Relaxed structures: VPd3

In VPd3, a fraction x of the Pd atoms was replaced by Ni. Every composition used one cell of 8 atoms with 6 of these sites, and the atoms and the lattice relaxed.

VPd3 (Pm-3m), spin-polarized, relaxed in SCAN+rVV10 (VASP):
{"group": "Pm-3m", "cell": {"a": 3.846}, "sites": [["Pd", "3c", 0, 0.5, 0.5], ["V", "1a", 0, 0, 0]]}

V2NiPd5 (I4/mmm), spin-polarized, relaxed in PBEsol (our DFT code):
{"group": "I4/mmm", "cell": {"a": 5.385, "c": 7.531}, "sites": [["Ni", "2b", 0, 0, 0.5], ["Pd", "2a", 0, 0, 0], ["Pd", "8f", 0.25, 0.25, 0.25], ["V", "4c", 0, 0.5, 0]]}

V2NiPd5 (I4/mmm), spin-polarized, relaxed in r2SCAN+rVV10 (our DFT code) (doubtful):
{"group": "I4/mmm", "cell": {"a": 5.427, "c": 7.548}, "sites": [["Ni", "2b", 0, 0, 0.5], ["Pd", "2a", 0, 0, 0], ["Pd", "8f", 0.25, 0.25, 0.25], ["V", "4c", 0, 0.5, 0]]}

VNi2Pd (P4/mmm), spin-polarized, relaxed in r2SCAN (our DFT code):
{"group": "P4/mmm", "cell": {"a": 3.687, "c": 3.6}, "sites": [["Ni", "2e", 0, 0.5, 0.5], ["Pd", "1c", 0.5, 0.5, 0], ["V", "1a", 0, 0, 0]]}

VNi2Pd (P4/mmm), spin-polarized, relaxed in PBEsol (our DFT code):
{"group": "P4/mmm", "cell": {"a": 3.656, "c": 3.589}, "sites": [["Ni", "2e", 0, 0.5, 0.5], ["Pd", "1c", 0.5, 0.5, 0], ["V", "1a", 0, 0, 0]]}

VNi2Pd (P4/mmm), spin-polarized, relaxed in SCAN+rVV10 (VASP):
{"group": "P4/mmm", "cell": {"a": 3.661, "c": 3.576}, "sites": [["Ni", "2e", 0, 0.5, 0.5], ["Pd", "1c", 0.5, 0.5, 0], ["V", "1a", 0, 0, 0]]}

VNi2Pd (P4/mmm), spin-polarized, relaxed in r2SCAN+rVV10 (our DFT code):
{"group": "P4/mmm", "cell": {"a": 3.697, "c": 3.549}, "sites": [["Ni", "2e", 0, 0.5, 0.5], ["Pd", "1c", 0.5, 0.5, 0], ["V", "1a", 0, 0, 0]]}

V2Ni5Pd (I4/mmm), spin-polarized, relaxed in PBEsol (our DFT code):
{"group": "I4/mmm", "cell": {"a": 5.077, "c": 7.111}, "sites": [["Ni", "2b", 0, 0, 0.5], ["Ni", "8f", 0.25, 0.25, 0.25], ["Pd", "2a", 0, 0, 0], ["V", "4c", 0, 0.5, 0]]}

V2Ni5Pd (I4/mmm), spin-polarized, relaxed in r2SCAN+rVV10 (our DFT code):
{"group": "I4/mmm", "cell": {"a": 5.091, "c": 7.117}, "sites": [["Ni", "2b", 0, 0, 0.5], ["Ni", "8f", 0.25, 0.25, 0.25], ["Pd", "2a", 0, 0, 0], ["V", "4c", 0, 0.5, 0]]}

V2Ni5Pd (I4/mmm), spin-polarized, relaxed in HSE06 (our DFT code):
{"group": "I4/mmm", "cell": {"a": 5.11, "c": 7.208}, "sites": [["Ni", "2b", 0, 0, 0.5], ["Ni", "8f", 0.25, 0.25, 0.25], ["Pd", "2a", 0, 0, 0], ["V", "4c", 0, 0.5, 0]]}

VNi3 (Pm-3m), spin-polarized, relaxed in SCAN+rVV10 (VASP):
{"group": "Pm-3m", "cell": {"a": 3.51}, "sites": [["Ni", "3c", 0, 0.5, 0.5], ["V", "1a", 0, 0, 0]]}
